Relaxed structures: HfTiSi2

In HfTiSi2, every Hf atom was replaced by Zr or Ta. Each began in the structure of HfTiSi2, and the atoms and the lattice relaxed within its symmetry.

HfTiSi2 (Cmmm), unstable to distortion according to a learned potential, relaxed in LDA (VASP):
{"group": "Cmmm", "cell": {"a": 3.7, "b": 4.368, "c": 7.553}, "sites": [["Hf", "2d", 0, 0, 0.5], ["Si", "4l", 0, 0.5, 0.237], ["Ti", "2a", 0, 0, 0]]}

ZrTiSi2 (Cmmm), unstable to distortion according to a learned potential, relaxed in LDA (VASP):
{"group": "Cmmm", "cell": {"a": 3.711, "b": 4.419, "c": 7.587}, "sites": [["Si", "4l", 0, 0.5, 0.2345], ["Ti", "2a", 0, 0, 0], ["Zr", "2d", 0, 0, 0.5]]}

TaTiSi2 (Cmmm), relaxed in LDA (VASP):
{"group": "Cmmm", "cell": {"a": 3.512, "b": 4.47, "c": 7.459}, "sites": [["Si", "4l", 0, 0.5, 0.2424], ["Ta", "2d", 0, 0, 0.5], ["Ti", "2a", 0, 0, 0]]}

TaTiSi2 (Cmmm), held on the lattice of HfTiSi2, relaxed in LDA (VASP):
{"group": "Cmmm", "cell": {"a": 3.7, "b": 4.368, "c": 7.554}, "sites": [["Si", "4l", 0, 0.5, 0.2437], ["Ta", "2d", 0, 0, 0.5], ["Ti", "2a", 0, 0, 0]]}
